Relaxed structures: HRhS2

In a sheet of HRhS2, one S atom in 16 (4-fold site) was replaced by P or As. All runs used one cell of 32 atoms, in which the atoms and the in-plane lattice relaxed.

A sheet of HRhS2, relaxed in r2SCAN (our DFT code):
32
Lattice="7.0899 4.6355 0 -7.0899 4.6355 0 0 0 19.1635" pbc="T T F"
H -1.772 1.255 6.528
H 1.772 1.255 6.528
H -1.772 5.891 6.528
H 1.772 5.891 6.528
S -5.317 4.603 6.931
S -1.772 4.603 6.931
S 1.772 4.603 6.931
S 5.317 4.603 6.931
Rh -3.545 4.628 8.534
Rh 0 4.628 8.534
Rh 3.545 4.628 8.534
Rh 0 9.263 8.534
S 0 2.286 9.056
S -3.545 6.922 9.056
S 0 6.922 9.056
S 3.545 6.922 9.056
S -5.317 4.604 10.108
S -1.772 4.604 10.108
S 1.772 4.604 10.108
S 5.317 4.604 10.108
Rh -1.772 2.31 10.629
Rh 1.772 2.31 10.629
Rh -1.772 6.946 10.629
Rh 1.772 6.946 10.629
S 0 2.286 12.232
S -3.545 6.921 12.232
S 0 6.921 12.232
S 3.545 6.921 12.232
H -3.545 3.573 12.636
H 0 3.573 12.636
H 3.545 3.573 12.636
H 0 8.208 12.636

A sheet of HRhS2, relaxed in PBEsol (our DFT code):
32
Lattice="7.0695 4.5787 0 -7.0695 4.5787 0 0 0 19.1635" pbc="T T F"
H -1.767 1.271 6.558
H 1.767 1.271 6.558
H -1.767 5.85 6.558
H 1.767 5.85 6.558
S -5.302 4.546 6.958
S -1.767 4.546 6.958
S 1.767 4.546 6.958
S 5.302 4.546 6.958
Rh -3.535 4.556 8.536
Rh 0 4.556 8.536
Rh 3.535 4.556 8.536
Rh 0 9.135 8.536
S 0 2.243 9.082
S -3.535 6.822 9.082
S 0 6.822 9.082
S 3.535 6.822 9.082
S -5.302 4.533 10.082
S -1.767 4.533 10.082
S 1.767 4.533 10.082
S 5.302 4.533 10.082
Rh -1.767 2.267 10.628
Rh 1.767 2.267 10.628
Rh -1.767 6.845 10.628
Rh 1.767 6.845 10.628
S 0 2.256 12.205
S -3.535 6.835 12.205
S 0 6.835 12.205
S 3.535 6.835 12.205
H -3.535 3.561 12.606
H 0 3.561 12.606
H 3.535 3.561 12.606
H 0 8.139 12.606

A sheet of HRhS2, relaxed in vdW-DF3-opt2 (Quantum ESPRESSO):
32
Lattice="7.0939 4.621 0 -7.0939 4.621 0 0 0 19.1635" pbc="T T F"
H -1.773 1.275 6.522
H 1.773 1.275 6.522
H -1.773 5.896 6.522
H 1.773 5.896 6.522
S -5.32 4.587 6.921
S -1.773 4.587 6.921
S 1.773 4.587 6.921
S 5.32 4.587 6.921
Rh -3.547 4.602 8.525
Rh 0 4.602 8.525
Rh 3.547 4.602 8.525
Rh 0 9.223 8.525
S 0 2.269 9.064
S -3.547 6.89 9.064
S 0 6.89 9.064
S 3.547 6.89 9.064
S -5.32 4.579 10.1
S -1.773 4.579 10.1
S 1.773 4.579 10.1
S 5.32 4.579 10.1
Rh -1.773 2.291 10.638
Rh 1.773 2.291 10.638
Rh -1.773 6.912 10.638
Rh 1.773 6.912 10.638
S 0 2.277 12.243
S -3.547 6.898 12.243
S 0 6.898 12.243
S 3.547 6.898 12.243
H -3.547 3.586 12.641
H 0 3.586 12.641
H 3.547 3.586 12.641
H 0 8.207 12.641

P substituting for S (4-fold site) in a sheet of HRhS2, 1 in 16, relaxed in r2SCAN (our DFT code):
32
Lattice="7.0986 4.6081 0 -7.0986 4.6081 0 0 0 19.1635" pbc="T T F"
H -1.846 1.312 6.474
H 1.846 1.312 6.474
H -1.702 5.731 6.453
H 1.702 5.731 6.453
S -1.786 4.466 6.915
S 1.786 4.466 6.915
S -5.312 4.644 6.908
S 5.312 4.644 6.908
Rh 0 0.093 8.481
Rh 0 4.498 8.493
Rh -3.549 4.606 8.518
Rh 3.549 4.606 8.518
S 0 6.899 9.017
S -3.557 6.894 9.068
S 3.557 6.894 9.068
P 0 2.291 9.22
S -5.335 4.604 10.08
S -1.765 4.579 10.091
S 1.765 4.579 10.091
S 5.335 4.604 10.08
Rh -1.757 6.915 10.614
Rh 1.757 6.915 10.614
Rh -1.769 2.296 10.672
Rh 1.769 2.296 10.672
S 0 6.882 12.206
S 0 2.25 12.279
S -3.428 6.898 12.303
S 3.428 6.898 12.303
H 0 8.163 12.633
H 0 3.53 12.706
H -3.695 3.58 12.694
H 3.695 3.58 12.694

P substituting for S (4-fold site) in a sheet of HRhS2, 1 in 16, relaxed in PBEsol (our DFT code):
32
Lattice="7.0944 4.5452 0 -7.0944 4.5452 0 0 0 19.1635" pbc="T T F"
H -1.711 5.649 6.442
H 1.711 5.649 6.442
H -1.84 1.343 6.518
H 1.84 1.343 6.518
S -1.786 4.383 6.947
S 1.786 4.383 6.947
S -5.305 4.588 6.933
S 5.305 4.588 6.933
Rh 0 0.07 8.476
Rh 0 4.437 8.495
Rh -3.547 4.535 8.518
Rh 3.547 4.535 8.518
S 0 6.794 9.047
S -3.549 6.793 9.101
S 3.549 6.793 9.101
P 0 2.247 9.244
S -5.336 4.537 10.042
S 5.336 4.537 10.042
S -1.762 4.507 10.057
S 1.762 4.507 10.057
Rh -1.753 6.813 10.613
Rh 1.753 6.813 10.613
Rh -1.782 2.255 10.679
Rh 1.782 2.255 10.679
S 0 2.201 12.237
S 0 6.793 12.183
S -3.431 6.806 12.269
S 3.431 6.806 12.269
H 0 8.089 12.612
H 0 3.485 12.7
H -3.702 3.556 12.691
H 3.702 3.556 12.691

P substituting for S (4-fold site) in a sheet of HRhS2, 1 in 16, relaxed in vdW-DF3-opt2 (Quantum ESPRESSO):
32
Lattice="7.1063 4.5941 0 -7.1063 4.5941 0 0 0 19.1635" pbc="T T F"
H -1.708 5.72 6.431
H 1.708 5.72 6.431
H -1.847 1.328 6.47
H 1.847 1.328 6.47
S -1.789 4.44 6.908
S 1.789 4.44 6.908
S -5.316 4.623 6.898
S 5.316 4.623 6.898
Rh 0 0.077 8.471
Rh 0 4.481 8.486
Rh -3.553 4.582 8.512
Rh 3.553 4.582 8.512
S 0 6.868 9.027
S -3.56 6.864 9.08
S 3.56 6.864 9.08
P 0 2.274 9.223
S -5.342 4.582 10.072
S -1.767 4.557 10.084
S 1.767 4.557 10.084
S 5.342 4.582 10.072
Rh -1.759 6.887 10.623
Rh 1.759 6.887 10.623
Rh -1.777 2.281 10.686
Rh 1.777 2.281 10.686
S 0 6.864 12.22
S 0 2.239 12.289
S -3.436 6.884 12.312
S 3.436 6.884 12.312
H 0 8.167 12.641
H 0 3.538 12.719
H -3.693 3.603 12.694
H 3.693 3.603 12.694

As substituting for S (4-fold site) in a sheet of HRhS2, 1 in 16, relaxed in r2SCAN (our DFT code):
32
Lattice="7.1145 4.6358 0 -7.1145 4.6358 0 0 0 19.1635" pbc="T T F"
H -1.796 1.193 6.43
H 1.796 1.193 6.43
H -1.794 5.882 6.481
H 1.794 5.882 6.481
S -5.314 4.566 6.908
S -1.796 4.602 6.91
S 1.796 4.602 6.91
S 5.314 4.566 6.908
Rh -3.556 4.634 8.524
Rh 0 4.642 8.468
Rh 3.556 4.634 8.524
Rh 0 9.251 8.461
As 0 2.307 9.109
S -3.556 6.934 9.076
S 0 6.939 9.074
S 3.556 6.934 9.076
S -5.347 4.628 10.085
S -1.769 4.609 10.092
S 1.769 4.609 10.092
S 5.347 4.628 10.085
Rh -1.764 6.958 10.633
Rh 1.764 6.958 10.633
Rh -1.799 2.312 10.682
Rh 1.799 2.312 10.682
S 0 6.927 12.229
S 0 2.267 12.253
S -3.446 6.946 12.316
S 3.446 6.946 12.316
H 0 3.543 12.696
H -3.691 3.602 12.7
H 3.691 3.602 12.7
H 0 8.209 12.65

As substituting for S (4-fold site) in a sheet of HRhS2, 1 in 16, relaxed in PBEsol (our DFT code):
32
Lattice="7.113 4.5733 0 -7.113 4.5733 0 0 0 19.1635" pbc="T T F"
H -1.789 1.198 6.454
H 1.789 1.198 6.454
H -1.805 5.828 6.496
H 1.805 5.828 6.496
S -5.309 4.494 6.934
S -1.796 4.538 6.942
S 1.796 4.538 6.942
S 5.309 4.494 6.934
Rh -3.557 4.563 8.524
Rh 0 4.582 8.471
Rh 3.557 4.563 8.524
Rh 0 9.098 8.456
As 0 2.263 9.13
S -3.546 6.834 9.108
S 0 6.834 9.107
S 3.546 6.834 9.108
S -5.351 4.562 10.044
S 5.351 4.562 10.044
S -1.768 4.537 10.057
S 1.768 4.537 10.057
Rh -1.76 6.857 10.634
Rh 1.76 6.857 10.634
Rh -1.814 2.27 10.685
Rh 1.814 2.27 10.685
S 0 2.213 12.203
S 0 6.839 12.208
S -3.45 6.857 12.282
S 3.45 6.857 12.282
H 0 8.137 12.632
H 0 3.488 12.69
H -3.702 3.58 12.701
H 3.702 3.58 12.701

As substituting for S (4-fold site) in a sheet of HRhS2, 1 in 16, relaxed in vdW-DF3-opt2 (Quantum ESPRESSO):
32
Lattice="7.1224 4.6234 0 -7.1224 4.6234 0 0 0 19.1635" pbc="T T F"
H -1.792 1.178 6.408
H 1.792 1.178 6.408
H -1.809 5.902 6.479
H 1.809 5.902 6.479
S -5.316 4.525 6.899
S 5.316 4.525 6.899
S -1.799 4.6 6.902
S 1.799 4.6 6.902
Rh 0 9.198 8.45
Rh -3.56 4.611 8.518
Rh 0 4.636 8.458
Rh 3.56 4.611 8.518
As 0 2.29 9.096
S -3.558 6.906 9.089
S 0 6.909 9.095
S 3.558 6.906 9.089
S -5.354 4.607 10.076
S -1.771 4.587 10.085
S 1.771 4.587 10.085
S 5.354 4.607 10.076
Rh -1.766 6.932 10.646
Rh 1.766 6.932 10.646
Rh -1.806 2.296 10.695
Rh 1.806 2.296 10.695
S 0 6.912 12.247
S 0 2.255 12.258
S -3.458 6.94 12.326
S 3.458 6.94 12.326
H 0 3.548 12.708
H -3.686 3.632 12.698
H 3.686 3.632 12.698
H 0 8.216 12.663
